Pd6CoAl2 (Fmmm)

This crystal was derived from Pd6NiAl2 (Fmmm) by replacing Ni by Co.

Structure relaxed by r2SCAN in the program VASP. Also run on that structure: PBEsol+SOC (VASP). Relaxed separately: PBEsol (VASP) and the machine-learned potential SevenNet-0.

Computing times, on virtual CPUs of a shared Intel Xeon server
Method | k-points | One run
r2SCAN (VASP) | 8×8×8 | not given
r2SCAN (GPAW) | 8×8×8 | 30 min on 8 CPUs
PBEsol (VASP) | 8×8×8 | not given
PBEsol+SOC (VASP) | 8×8×8 | not given
OFR2 (VASP) | 8×8×8 | not given
r2SCAN+rVV10 (VASP) | 8×8×8 | not given
SevenNet-0 | n/a | under 1 s on 1 CPU
PBEsol+DMFT (w2dynamics) | 10×10×10 | not given
One run is the wall time to compute the 9-atom cell from scratch, at fixed geometry with those k-points, plus any analysis of its bands, orbitals and charges, which differs between methods. DMFT's k-points and times are for primitive cells, which can have fewer atoms, and one run covers its bands and all the iterations of its loop.

r2SCAN tends to overstate a metal's moments. The density of states is a broadened average over interpolated bands, and can be 20% or more from the value at the Fermi level itself. The spins were started parallel, and another order may lie lower.

The crystal is orthorhombic, Fmmm (No. 69), with a = 4.053 Å, b = 10.348 Å, c = 12.199 Å. Its sites are Al 8i (0, 0, 0.3397); Co 4a (0, 0, 0); Pd 8h (0, 0.3441, 0), 16m (0, 0.1509, 0.1687).

Property | r2SCAN | PBEsol | PBEsol+SOC | SevenNet-0
Formation energy (eV/atom) | −0.533 | −0.505 | n/a | −0.537
Spin moment per atom (μB) | 0.28 | 0.24 | 0.25 | n/a
Volume per atom (Å³) | 14.21 | 13.86 | n/a | 14.53
Bulk modulus (GPa) | n/a | n/a | n/a | 146
Density of states at E_F (states/eV per atom) | 0.71 | 0.83 | 0.87 | n/a

It has no band gap in r2SCAN, and the states at the Fermi level are mainly Co d and Pd d. In GPAW, r2SCAN gives a density of states at E_F of 0.34 states/eV per atom. OFR2 in the program VASP disagrees on the density of states at E_F, giving 0.41 states/eV per atom. The force field EAM has no result, as it relaxes the crystal to another structure. Dynamical mean-field theory (PBEsol+DMFT in w2dynamics; U = 7.3 eV and J = 0.88 eV on Co d; U = 5.1 eV and J = 0.7 eV on Pd d) describes the paramagnet at 600 K. Such results depend on U and J. The paramagnet is a metal whose carriers scatter off the localised d electrons of Co, so no mass enhancement is given. It has unscreened d moments of up to 1.9 μB.

At 0 K, SevenNet-0 finds no imaginary vibration in a supercell of 72 atoms.